Crystal record: Au4In2SnSb (I4/mmm)

The starting structure is a calculated one from the Alexandria database (agm004820333).

Method
The geometry is from r2SCAN (our DFT code, 500 eV cutoff) under symmetry constraints. Values from PBEsol (our DFT code) and the machine-learned potential MACE-MPA-0 follow a separate relaxation.

Computing times, on virtual CPUs of a shared AMD EPYC server
Method | k-points | One run
r2SCAN (our DFT code) | 7×7×7 | 74 s on 1 CPU
r2SCAN (VASP) | 7×7×7 | not given
PBEsol (our DFT code) | 7×7×7 | 44 s on 1 CPU
r2SCAN+D3(BJ)+SOC (our DFT code) | 7×7×7 | 65 s on 2 CPUs
HSE06 (our DFT code) | 7×7×7 | 45 s on 12 CPUs
HISS (our DFT code) | 7×7×7 | 41 s on 12 CPUs
MACE-MPA-0 | n/a | under 1 s on 1 CPU
One run is the wall time to compute the 8-atom cell from scratch, at fixed geometry with those k-points, plus any analysis of its bands, orbitals and charges, which differs between methods.

The density of states is a broadened average over interpolated bands, and can be 20% or more from the value at the Fermi level itself.

Structure
The crystal is tetragonal (I4/mmm). Its primitive cell in extended XYZ format, in Å:
8
Lattice="0 4.0009 5.7488 4.0009 0 5.7488 4.0009 4.0009 0" pbc="T T T"
In 2 2 2.874
In 6.001 6.001 8.623
Sn 0 0 0
Sb 4.001 4.001 5.749
Au 2 2 0
Au 2 2 5.749
Au 4.001 4.001 2.844
Au 4.001 4.001 8.654

Properties
Property | r2SCAN | PBEsol | MACE-MPA-0
Formation energy (eV/atom) | −0.147 | −0.125 | −0.138
Volume per atom (Å³) | 23.01 | 22.44 | 23.93
Bulk modulus (GPa) | n/a | n/a | 59
Density of states at E_F (states/eV per atom) | 0.31 | 0.32 | n/a
Highest phonon at Γ (cm⁻¹) | n/a | 140 | 117

It has no band gap in r2SCAN. It has none in HSE06 or HISS either. With 10×10×10 k-points in place of 7×7×7, r2SCAN gives a density of states at E_F of 0.40 states/eV per atom.

Stability
At 0 K, MACE-MPA-0 finds no imaginary vibration in a supercell of 64 atoms.